Relaxed structures: BeHgS2

Films of BeHgS2 with (100) faces were cut to different thicknesses. Each has the bulk's composition, and bare surfaces. Indices refer to the conventional cell of the ordered crystal (Pmn21). The in-plane lattice was held at the bulk's, and all atoms relaxed.

BeHgS2 (Pmn21), relaxed in HSE06:
{"group": "Pmn2_1", "cell": {"a": 3.714, "b": 7.698, "c": 5.367}, "sites": [["Be", "2a", 0, 0.6085, 0.9941], ["Hg", "2a", 0, 0.1527, 0.9996], ["S", "2a", 0, 0.4141, 0.2767], ["S", "2a", 0, 0.8469, 0.175]]}

BeHgS2 (Pmn21), relaxed in PBEsol:
{"group": "Pmn2_1", "cell": {"a": 3.682, "b": 7.644, "c": 5.345}, "sites": [["Be", "2a", 0, 0.6085, 0.9918], ["Hg", "2a", 0, 0.1527, 0.0017], ["S", "2a", 0, 0.4152, 0.277], ["S", "2a", 0, 0.8471, 0.175]]}

The (100) surface of BeHgS2 (Pmn21), 3.7 Å film, relaxed in HSE06:
8
Lattice="7.699 0 0 0 5.367 0 0 0 14.841" pbc="T T F"
S 1.215 3.511 6.259
S 4.567 3.961 6.521
Hg 6.672 2.8 7.067
Be 2.948 2.852 7.086
Hg 1.027 0.117 7.774
Be 4.751 0.169 7.755
S 3.132 1.278 8.32
S 6.484 0.828 8.582

The (100) surface of BeHgS2 (Pmn21), 3.7 Å film, relaxed in PBEsol:
8
Lattice="7.6438 0 0 0 5.3447 0 0 0 14.841" pbc="T T F"
S 1.212 3.505 6.236
S 4.544 3.939 6.513
Be 2.928 2.84 7.095
Hg 6.646 2.786 7.085
Be 4.716 0.168 7.746
Hg 0.998 0.114 7.756
S 3.1 1.266 8.328
S 6.431 0.833 8.605

The (100) surface of BeHgS2 (Pmn21), 3.7 Å film, relaxed in r2SCAN:
8
Lattice="7.7306 0 0 0 5.3763 0 0 0 14.841" pbc="T T F"
S 1.234 3.519 6.247
S 4.591 3.961 6.526
Hg 6.723 2.814 7.073
Be 2.965 2.854 7.086
Hg 1.008 0.126 7.768
Be 4.765 0.166 7.755
S 3.139 1.273 8.315
S 6.497 0.83 8.594

The (100) surface of BeHgS2 (Pmn21), 5.5 Å film, relaxed in HSE06:
12
Lattice="7.699 0 0 0 5.367 0 0 0 16.6821" pbc="T T F"
S 1.248 3.648 6.188
S 4.498 4.053 6.541
Hg 6.664 2.91 6.659
Be 2.927 2.826 6.935
S 6.508 0.9 8.341
S 3.071 1.323 8.341
Hg 1.051 5.104 8.341
Be 4.706 5.175 8.341
Be 2.927 2.826 9.747
Hg 6.664 2.91 10.023
S 4.498 4.053 10.142
S 1.248 3.648 10.495

The (100) surface of BeHgS2 (Pmn21), 5.5 Å film, relaxed in PBEsol:
12
Lattice="7.6438 0 0 0 5.3447 0 0 0 16.6821" pbc="T T F"
S 1.24 3.645 6.176
S 4.463 4.049 6.537
Hg 6.618 2.904 6.709
Be 2.903 2.818 6.953
S 6.471 0.885 8.341
S 3.047 1.304 8.341
Hg 1.051 5.04 8.341
Be 4.663 5.15 8.341
Be 2.903 2.818 9.729
Hg 6.618 2.904 9.973
S 4.463 4.049 10.145
S 1.24 3.645 10.506

The (100) surface of BeHgS2 (Pmn21), 5.5 Å film, relaxed in r2SCAN:
12
Lattice="7.7306 0 0 0 5.3763 0 0 0 16.6821" pbc="T T F"
S 1.261 3.649 6.179
S 4.513 4.055 6.536
Hg 6.699 2.94 6.672
Be 2.941 2.822 6.929
S 6.526 0.893 8.341
S 3.084 1.321 8.341
Hg 1.043 5.117 8.341
Be 4.719 5.18 8.341
Be 2.941 2.822 9.753
Hg 6.699 2.94 10.01
S 4.513 4.055 10.146
S 1.261 3.649 10.503

The (100) surface of BeHgS2 (Pmn21), 7.4 Å film, relaxed in HSE06:
16
Lattice="7.699 0 0 0 5.367 0 0 0 18.5231" pbc="T T F"
S 1.276 3.596 6.133
S 4.506 4.082 6.561
Hg 6.675 2.954 6.715
Be 2.947 2.861 7.016
Hg 1.098 5.2 8.096
S 6.527 0.938 8.302
Be 4.719 5.25 8.285
S 3.115 1.369 8.408
S 4.584 4.052 10.115
Be 2.98 2.566 10.238
S 1.172 3.622 10.221
Hg 6.601 2.516 10.427
Be 4.752 0.177 11.507
Hg 1.024 0.271 11.808
S 3.193 1.399 11.962
S 6.423 0.912 12.39

The (100) surface of BeHgS2 (Pmn21), 7.4 Å film, relaxed in PBEsol:
16
Lattice="7.6438 0 0 0 5.3447 0 0 0 18.5231" pbc="T T F"
S 1.267 3.6 6.133
S 4.464 4.074 6.559
Hg 6.632 2.967 6.757
Be 2.915 2.854 7.042
Hg 1.095 5.145 8.136
S 6.483 0.926 8.293
Be 4.676 5.219 8.289
S 3.092 1.356 8.421
S 4.552 4.028 10.102
Be 2.968 2.547 10.234
S 1.161 3.598 10.23
Hg 6.549 2.473 10.387
Be 4.729 0.181 11.481
Hg 1.012 0.295 11.766
S 3.18 1.401 11.964
S 6.377 0.928 12.39

The (100) surface of BeHgS2 (Pmn21), 7.4 Å film, relaxed in r2SCAN:
16
Lattice="7.7306 0 0 0 5.3763 0 0 0 18.5231" pbc="T T F"
S 1.293 3.599 6.127
S 4.528 4.084 6.558
Hg 6.719 2.984 6.73
Be 2.966 2.859 7.011
Hg 1.1 5.216 8.101
S 6.551 0.932 8.303
Be 4.738 5.254 8.282
S 3.135 1.368 8.405
S 4.596 4.056 10.118
Be 2.993 2.566 10.241
S 1.18 3.62 10.22
Hg 6.631 2.528 10.422
Be 4.765 0.171 11.513
Hg 1.012 0.295 11.793
S 3.203 1.395 11.966
S 6.437 0.911 12.396
